Relaxed structures: In2GaAlN4

In In2GaAlN4, every N atom was replaced by P, As or Sb. Each began in the structure of In2GaAlN4, and the atoms and the lattice relaxed within its symmetry.

In2GaAlP4 (Cm), relaxed in PBE (VASP):
{"group": "Cm", "cell": {"a": 14.995, "b": 4.041, "c": 7.005, "beta": 117.63}, "sites": [["Al", "2a", 0.2471, 0.5, 0.4115], ["Ga", "2a", 0.0033, 0, 0.3388], ["In", "2a", 0.2535, 0, 0.9223], ["In", "2a", 0.4957, 0, 0.8283], ["P", "2a", 0.062, 0, 0.717], ["P", "2a", 0.0642, 0.5, 0.2415], ["P", "2a", 0.3033, 0, 0.6193], ["P", "2a", 0.3209, 0.5, 0.1713]]}

In2GaAlSb4 (Cm), relaxed in PBE (VASP):
{"group": "Cm", "cell": {"a": 16.84, "b": 4.534, "c": 7.85, "beta": 117.62}, "sites": [["Al", "2a", 0.247, 0.5, 0.4109], ["Ga", "2a", 0.003, 0, 0.3386], ["In", "2a", 0.2531, 0, 0.9215], ["In", "2a", 0.4961, 0, 0.8291], ["Sb", "2a", 0.0625, 0, 0.7205], ["Sb", "2a", 0.0632, 0.5, 0.2388], ["Sb", "2a", 0.3051, 0, 0.6243], ["Sb", "2a", 0.32, 0.5, 0.1663]]}
